Relaxed structures: VNbO4

A uniaxial stress strained VNbO4 along [100]. Positive strain is tensile. Indices refer to the conventional cell of the ordered crystal (P21). On the tetragonal axes of the simpler crystal in which V and Nb aren't told apart, [100] is of the type <101>. The atoms and the rest of the lattice relaxed, so that the only stress is the imposed one.

VNbO4 (P21), +1% uniaxial strain along [100], spin-polarized, relaxed in PBEsol (VASP):
{"group": "P2_1", "cell": {"a": 5.558, "b": 4.67, "c": 5.582, "beta": 116.24}, "sites": [["Nb", "2a", 0.2492, 0.0002, 0.9983], ["O", "2a", 0.1008, 0.702, 0.1522], ["O", "2a", 0.1017, 0.7944, 0.6513], ["O", "2a", 0.3983, 0.2052, 0.348], ["O", "2a", 0.4, 0.2986, 0.8476], ["V", "2a", 0.2507, 0.4996, 0.4994]]}

VNbO4 (P21), +2% uniaxial strain along [100], spin-polarized, relaxed in PBEsol (VASP):
{"group": "P2_1", "cell": {"a": 5.576, "b": 4.638, "c": 5.638, "beta": 116.7}, "sites": [["Nb", "2a", 0.2492, 0.0003, 0.9981], ["O", "2a", 0.1001, 0.7049, 0.1542], ["O", "2a", 0.1011, 0.7917, 0.6535], ["O", "2a", 0.399, 0.2078, 0.3459], ["O", "2a", 0.4006, 0.2957, 0.8455], ["V", "2a", 0.2507, 0.4996, 0.4994]]}

VNbO4 (P21), +3% uniaxial strain along [100], spin-polarized, relaxed in PBEsol (VASP):
{"group": "P2_1", "cell": {"a": 5.586, "b": 4.611, "c": 5.693, "beta": 117.11}, "sites": [["Nb", "2a", 0.2495, 0.0001, 0.9987], ["O", "2a", 0.0995, 0.7071, 0.1551], ["O", "2a", 0.1, 0.7905, 0.6552], ["O", "2a", 0.4, 0.2094, 0.3444], ["O", "2a", 0.401, 0.2933, 0.8446], ["V", "2a", 0.2507, 0.4998, 0.4996]]}

VNbO4 (P21), +3% uniaxial strain along [100], other dimensions held, spin-polarized, relaxed in PBEsol (VASP):
{"group": "P2_1", "cell": {"a": 5.572, "b": 4.701, "c": 5.695, "beta": 116.48}, "sites": [["Nb", "2a", 0.2497, 0.9997, 0.9991], ["O", "2a", 0.1007, 0.7018, 0.1527], ["O", "2a", 0.1033, 0.7965, 0.655], ["O", "2a", 0.3968, 0.2036, 0.3449], ["O", "2a", 0.3995, 0.2985, 0.8471], ["V", "2a", 0.2506, 0.4999, 0.4997]]}
